Computed properties of TiMo5Ir2 (P-4m2)

This crystal was derived from NbMo5Ir2 (P-4m2; itself made from Mo3Ir by substitution) by replacing Nb by Ti.

How was it computed?
We optimised the atoms and lattice with plane-wave r2SCAN in our DFT code, keeping the symmetry. We then ran the hybrid HSE06 (our DFT code) on the result. For comparison we relaxed it with PBEsol (our DFT code).

Computing times, on virtual CPUs of a shared AMD EPYC server
Method | k-points | One run
r2SCAN (our DFT code) | 8×8×8 | 92 s on 1 CPU
r2SCAN (VASP) | 8×8×8 | not given
PBEsol (our DFT code) | 8×8×8 | 67 s on 1 CPU
OFR2 (VASP) | 8×8×8 | not given
HSE06 (our DFT code) | 7×7×7 | 47 s on 8 CPUs
One run is the wall time to compute the 8-atom cell from scratch, at fixed geometry with those k-points, plus any analysis of its bands, orbitals and charges, which differs between methods.

HSE06 tends to make a metal's bands too wide and its moments too large, so a GGA is often nearer to measurement. The density of states is a broadened average over interpolated bands, and can be 20% or more from the value at the Fermi level itself.

What does the calculation predict?
Property | r2SCAN | HSE06 | PBEsol
Formation energy (eV/atom) | −0.248 | n/a | −0.239
Volume per atom (Å³) | 15.32 | n/a | 15.05
Bulk modulus (GPa) | n/a | n/a | 286
Density of states at E_F (states/eV per atom) | 0.93 | 0.63 | 1.01

It has no band gap in r2SCAN, and the states at the Fermi level are mainly Mo d and Ir d. It has none in HSE06 either.

What is known of its stability?
At 0 K, PBEsol finds an imaginary vibration in a supercell of 64 atoms, which may only come from too few k-points.

Where are the atoms?
The crystal is tetragonal (P-4m2). Its primitive cell in JSON:
{"lattice_angstrom": [[4.9804, 0.0, 0.0], [0.0, 4.9804, 0.0], [0.0, 0.0, 4.9397]], "species": ["Ti", "Mo", "Mo", "Mo", "Mo", "Mo", "Ir", "Ir"], "fractional": [[0.5, 0.5, 0.5], [0.0, 0.2512, 0.7551], [0.0, 0.7488, 0.7551], [0.7488, 0.0, 0.2449], [0.2512, 0.0, 0.2449], [0.5, 0.5, 0.0], [0.0, 0.5, 0.2663], [0.5, 0.0, 0.7337]]}